Computed properties of Y2Sc2Al3N7 (R-3m)

The starting structure is that of ScN (Fm-3m), with 3/7 of the Sc replaced by Al and 2/7 of the Sc replaced by Y in one ordered arrangement.

Method
Quantum ESPRESSO relaxed the cell in PBE, with GBRV 1.5 ultrasoft PBE pseudopotentials, cutoffs of 40 Ry for the orbitals and 320 Ry for the density, and Gaussian smearing of 0.02 eV. That geometry also served for PBEsol (VASP). A copy was also relaxed with the machine-learned potential PET-MAD-S 1.6.

Computing times, on virtual CPUs of a shared server
Method | k-points | One run
PBE (Quantum ESPRESSO) | 9×9×9 | 2.3 min on 8 CPUs
PBEsol (VASP) | 9×9×9 | not given
PET-MAD-S 1.6 | n/a | under 1 s on 1 CPU
One run is the wall time to compute the 14-atom cell from scratch, at fixed geometry with those k-points, plus any analysis of its bands, orbitals and charges, which differs between methods.

Structure
data_Y2Sc2Al3N7
_symmetry_space_group_name_H-M 'R-3m'
_symmetry_Int_Tables_number 166
_cell_length_a 3.164
_cell_length_b 3.164
_cell_length_c 53.874
_cell_angle_alpha 90
_cell_angle_beta 90
_cell_angle_gamma 120
loop_
_atom_site_label
_atom_site_fract_x
_atom_site_fract_y
_atom_site_fract_z
N1 0 0 0.4305
N2 0 0 0.1456
N3 0 0 0.291
N4 0 0 0
Al1 0 0 0.5
Al2 0 0 0.3549
Sc1 0 0 0.2118
Y1 0 0 0.0697

Y has 6 N at 2.35 Å; Sc has 6 N at 2.24 to 2.25 Å; Al has 6 N at 2.14 to 2.17 Å.

Properties
Property | Method and value
Band gap (eV) | PBE gives 0.38, PBEsol gives 0.28
Formation energy (eV/atom) | PBE gives −1.376, PET-MAD-S 1.6 gives −1.662
Volume per atom (Å³) | PBE gives 11.12, PET-MAD-S 1.6 gives 10.91
Bulk modulus (GPa) | PET-MAD-S 1.6 gives 197
Harmonic-mean electron mass (m_e) | PBE gives 0.314
Harmonic-mean hole mass (m_e) | PBE gives 0.42

In PBE the gap is indirect; the valence edge is mainly N p; the conduction edge is mainly Y d and Sc d.

Stability
At 0 K, PET-MAD-S 1.6 finds no imaginary vibration in a supercell of 56 atoms.